Relaxed structures: CsRbIn2Te4

In CsRbIn2Te4, one Te atom in 16 (site 2 of 2) was replaced by P, As or Se. All runs used one cell of 32 atoms, in which the atoms and the lattice relaxed.

CsRbIn2Te4 (C2), relaxed in PBEsol:
{"group": "C2", "cell": {"a": 8.949, "b": 12.008, "c": 7.132, "beta": 120.23}, "sites": [["Cs", "2a", 0, 0.6246, 0], ["In", "2a", 0, 0.0054, 0], ["In", "2b", 0, 0.9946, 0.5], ["Rb", "2b", 0, 0.3756, 0.5], ["Te", "4c", 0.2008, 0.8732, 0.8846], ["Te", "4c", 0.2012, 0.1267, 0.3844]]}

P substituting for Te (site 2 of 2) in CsRbIn2Te4 (C2), 1 in 16, spin-polarized, relaxed in PBEsol:
32
Lattice="-7.413 6.0968 6.589 -7.3696 -6.0816 6.6305 2.56 -0.0517 12.1589" pbc="T T T"
In -1.493 -0.112 3.187
Te -3.652 1.498 4.01
In -3.041 0.063 6.346
Cs -7.324 1.557 6.57
Te -5.172 -1.551 7.209
Te -2.477 1.564 8.653
Te -6.713 -4.58 8.951
Rb -0.49 -1.596 9.364
In -4.609 -0.054 9.521
Rb -4.598 4.518 9.503
Rb -8.976 -1.506 9.758
Te -6.765 1.537 10.369
Te -3.957 -1.505 11.839
Te -8.293 4.559 12.116
Te -12.58 -1.517 12.325
Cs -1.664 1.524 12.405
Cs -6.03 -4.561 12.721
In -6.126 0.083 12.689
Cs -10.395 1.555 13.053
In -14.736 0.046 13.214
Te -3.873 4.508 13.189
Te -8.224 -1.586 13.525
Te -5.657 1.607 14.996
Rb -3.466 -1.564 15.658
In -7.765 -0.11 15.878
Te -5.471 -4.67 16.478
P -9.618 1.381 16.763
Te -6.959 -1.545 18.17
In -9.146 0.132 18.922
Te -6.934 4.462 19.619
Te -8.622 1.547 21.316
In -10.707 -0.122 22.164

As substituting for Te (site 2 of 2) in CsRbIn2Te4 (C2), 1 in 16, spin-polarized, relaxed in PBEsol:
32
Lattice="-7.33 6.0866 6.598 -7.3473 -6.147 6.6308 2.5565 -0.0292 12.1836" pbc="T T T"
In -1.472 -0.11 3.191
Te -3.643 1.478 4.013
In -3.008 0.048 6.347
Cs -7.238 1.52 6.572
Te -5.108 -1.602 7.221
Te -2.455 1.551 8.655
Te -6.674 -4.631 8.96
Rb -0.36 -1.545 9.316
In -4.554 -0.107 9.535
Rb -4.618 4.458 9.557
Rb -8.941 -1.572 9.77
Te -6.722 1.462 10.392
Te -3.866 -1.539 11.852
Te -8.162 4.557 12.125
Te -12.455 -1.59 12.345
Cs -1.6 1.536 12.402
Cs -5.954 -4.591 12.726
In -6.049 0.037 12.724
Cs -10.272 1.51 12.959
In -14.607 -0.022 13.234
Te -3.84 4.478 13.271
Te -8.141 -1.62 13.581
Te -5.583 1.582 15.019
Rb -3.457 -1.583 15.695
In -7.74 -0.057 15.91
Te -5.446 -4.696 16.524
As -9.783 1.395 16.769
Te -6.929 -1.537 18.188
In -9.139 0.071 18.96
Te -6.82 4.464 19.66
Te -8.569 1.515 21.327
In -10.618 -0.181 22.213

Se substituting for Te (site 2 of 2) in CsRbIn2Te4 (C2), 1 in 16, relaxed in PBEsol:
32
Lattice="-7.6405 6.0183 6.642 -7.605 -5.98 6.6516 2.5627 -0.0179 12.136" pbc="T T T"
In -1.57 -0.089 3.184
Te -3.721 1.526 4.024
In -3.18 0.06 6.358
Cs -7.605 1.54 6.653
Te -5.366 -1.488 7.214
Te -2.568 1.517 8.684
Te -7.011 -4.483 8.975
Rb -0.491 -1.623 9.346
In -4.764 -0.023 9.54
Rb -9.195 -1.433 9.831
Te -6.896 1.6 10.393
Te -4.213 -1.517 11.858
Te -8.683 4.457 12.163
Te -13.072 -1.484 12.4
Cs -1.889 1.498 12.436
Cs -6.41 -4.501 12.747
In -6.346 0.115 12.711
Te 0.409 -1.552 12.983
Cs -10.856 1.537 13.13
Te -4.064 4.515 13.191
Te -8.511 -1.467 13.571
Te -5.768 1.574 15.043
Rb -3.517 -1.497 15.614
In -7.889 -0.053 15.917
Rb -12.229 -1.405 16.137
Te -5.653 -4.511 16.444
Se -9.934 1.354 16.746
Te -7.31 -1.512 18.239
In -5.035 -5.953 18.771
In -9.488 0.106 19.015
Te -8.954 1.562 21.366
In -11.112 -0.04 22.204
